TaWMoAs2P (Cm)

This crystal was built from TaWMoP3 (Amm2; itself made from MoP by substitution) by replacing 66.7% of the P by As in an ordered pattern.

Structure relaxed by LDA in the program VASP. Relaxed separately: the machine-learned potential SevenNet-l3i5.

Computing times, on virtual CPUs of a shared server
Method | k-points | One run
LDA (VASP) | 7×7×4 | not given
r2SCAN (GPAW) | 7×7×4 | 7.9 min on 8 CPUs
SevenNet-l3i5 | n/a | under 1 s on 1 CPU
One run is the wall time to compute the 12-atom cell from scratch, at fixed geometry with those k-points, plus any analysis of its bands, orbitals and charges, which differs between methods.

The density of states is a broadened average over interpolated bands, and can be 20% or more from the value at the Fermi level itself. The formation energy's elemental references include orthorhombic P.

The crystal is monoclinic (Cm). Its primitive cell in POSCAR format:
TaWMoAs2P
1.0
3.304 3.289 0.0007
-3.304 3.289 0.0007
0 -1.6427 8.5819
P As Mo Ta W
2 4 2 2 2
Direct
0.8045 0.3045 0.2265
0.1373 0.6373 0.5504
0.3089 0.8089 0.2246
0.6375 0.1375 0.5479
0.9767 0.4767 0.8919
0.4692 0.9692 0.892
0.8367 0.8268 0.3286
0.3268 0.3367 0.3286
0.1658 0.1653 0.6618
0.6653 0.6658 0.6618
0.9959 0.0087 0.0096
0.5087 0.4959 0.0096

At 0 K, SevenNet-l3i5 finds a vibration that is very soft or unstable. Its LDA energy of mixing from TaWMoP3 and TaWMoAs3 in the Amm2 structure is +18 meV/atom.

Formation energy (eV/atom): LDA gives −0.428, SevenNet-l3i5 gives −0.365
Volume per atom (Å³): LDA gives 15.54, SevenNet-l3i5 gives 16.38
Density of states within 0.4 eV of E_F (states/eV per atom): LDA gives 0.44

It has no band gap in LDA, and the states at the Fermi level are mainly Mo d, W d and Ta d.